Computed properties of C27H20OS2 (P-1)

C27H20OS2 was built from C27H20OSe2 (P-1) by replacing Se by S. The last HSE06+D3 run on this cell left a force of 0.11 eV/Å, so it isn't at rest in the electronic state that this run found.

Method
VASP relaxed the cell in HSE06+D3, with PBE PAW potentials (H, C, O, S), a 520 eV cutoff, Gaussian smearing of 0.02 eV, 25% exact exchange screened at 0.2 1/Å, and energies, forces and stresses corrected to twice the k-points along each axis by r2SCAN's change. A copy was also relaxed with r2SCAN+D3(BJ) (our DFT code).

Computing times, on virtual CPUs of a shared AMD EPYC server
Method | k-points | One run
HSE06+D3 (VASP) | 2×2×2 | not given
r2SCAN+D3(BJ) (our DFT code) | 3×2×2 | 80 s on 4 CPUs
r2SCAN (VASP) | 3×2×2 | not given
M06-HF (VASP) | 2×1×1 | not given
One run is the wall time to compute the 100-atom cell from scratch, at fixed geometry with those k-points, plus any analysis of its bands, orbitals and charges, which differs between methods. Semilocal runs correct the energies, forces and stresses of HSE06+D3 (VASP) for a coarse k-mesh, and a single run's time leaves them out.

The formation energy's elemental references include diamond-cubic C and the S8 molecule. HSE06+D3 (VASP): In tests on layered crystals, this functional mostly had a layer's own lattice within 1%, but put the layers 2 to 3% too far apart. The HSE06+D3 k-mesh is coarse, which can put its gap about 0.05 eV off. A review of the runs doubts the harmonic-mean electron mass, as a threshold in the analysis may have set a very small gap to zero, or decided whether a gap counts as direct. A review of the runs doubts the harmonic-mean electron mass, as the result may have an error that comes from the set-up or the analysis.

Structure
The crystal is triclinic (P-1). Its primitive cell in POSCAR format:
C27H20OS2
1.0
7.9203 0.0212 -0.0287
-2.2443 10.7988 0.1894
-1.6176 -4.1467 12.1595
H C O S
40 54 2 4
Direct
0.7776 0.2756 0.568
0.2224 0.7244 0.432
0.471 0.2315 0.5921
0.529 0.7685 0.4079
0.2422 0.0642 0.4476
0.7578 0.9358 0.5524
0.1563 0.9065 0.2712
0.8437 0.0935 0.7288
0.0599 0.7342 0.1029
0.9401 0.2658 0.8971
0.1251 0.6009 0.9321
0.8749 0.3991 0.0679
0.425 0.6397 0.8968
0.575 0.3603 0.1032
0.1099 0.4457 0.5084
0.8901 0.5543 0.4916
0.2687 0.5632 0.6983
0.7313 0.4368 0.3017
0.3055 0.4404 0.8319
0.6945 0.5596 0.1681
0.1828 0.2039 0.7747
0.8172 0.7961 0.2253
0.0296 0.0868 0.585
0.9704 0.9132 0.415
0.7755 0.5495 0.9436
0.2245 0.4505 0.0564
0.7493 0.3965 0.7603
0.2507 0.6035 0.2397
0.6732 0.4628 0.5949
0.3268 0.5372 0.4051
0.6273 0.6824 0.6147
0.3727 0.3176 0.3853
0.658 0.8361 0.7987
0.342 0.1639 0.2013
0.9451 0.1276 0.1272
0.0549 0.8724 0.8728
0.7942 0.2027 0.1953
0.2058 0.7973 0.8047
0.7177 0.0795 0.0656
0.2823 0.9205 0.9344
0.7284 0.1432 0.4079
0.2716 0.8568 0.5921
0.6786 0.2063 0.5015
0.3214 0.7937 0.4985
0.5031 0.18 0.5161
0.4969 0.82 0.4839
0.3766 0.0884 0.4368
0.6234 0.9116 0.5632
0.4194 0.0202 0.338
0.5806 0.9798 0.662
0.29 0.9249 0.2579
0.71 0.0751 0.7421
0.3264 0.8508 0.162
0.6736 0.1492 0.838
0.1912 0.7501 0.0854
0.8088 0.2499 0.9146
0.2275 0.677 0.9921
0.7725 0.323 0.0079
0.3995 0.6996 0.9713
0.6005 0.3004 0.0287
0.5357 0.796 0.0417
0.4643 0.204 0.9583
0.502 0.8775 0.1409
0.498 0.1225 0.8591
0.6287 0.9805 0.2191
0.3713 0.0195 0.7809
0.5963 0.0486 0.3201
0.4037 0.9514 0.6799
0.0571 0.2593 0.535
0.9429 0.7407 0.465
0.1262 0.3933 0.5673
0.8738 0.6067 0.4327
0.2147 0.459 0.6742
0.7853 0.541 0.3258
0.2352 0.3908 0.7487
0.7648 0.6092 0.2513
0.1673 0.2571 0.7166
0.8327 0.7429 0.2834
0.0801 0.1914 0.6101
0.9199 0.8086 0.3899
0.7176 0.7022 0.8824
0.2824 0.2978 0.1176
0.6766 0.7394 0.7895
0.3234 0.2606 0.2105
0.6597 0.6528 0.6865
0.3403 0.3472 0.3135
0.6868 0.5299 0.6757
0.3132 0.4701 0.3243
0.7286 0.4926 0.768
0.2714 0.5074 0.232
0.7443 0.5786 0.8714
0.2557 0.4214 0.1286
0.8122 0.1122 0.1428
0.1878 0.8878 0.8572
0.7926 0.0142 0.1968
0.2074 0.9858 0.8032
0.9528 0.1723 0.3982
0.0472 0.8277 0.6018
0.7501 0.8163 0.013
0.2499 0.1837 0.987

Properties
Band gap (eV): HSE06+D3 gives 2.55, r2SCAN+D3(BJ) gives 1.92
Formation energy (eV/atom): r2SCAN+D3(BJ) gives −0.050
Volume per atom (Å³): HSE06+D3 gives 10.46, r2SCAN+D3(BJ) gives 10.21
Harmonic-mean electron mass (m_e): HSE06+D3 gives 4.872

In HSE06+D3 the gap is direct; the valence edge is mainly C p; the conduction edge is mainly C p. M06-HF typically makes a semiconductor's gap 4.5 eV too wide. The hybrid M06-HF in the program VASP disagrees on the band gap, giving 7.11 eV. The machine-learned potential SevenNet-0+D3(BJ) has no result, as it relaxes the crystal to another structure.

Stability
At 0 K, rVV10 in our DFT code finds almost no stiffness against one strain.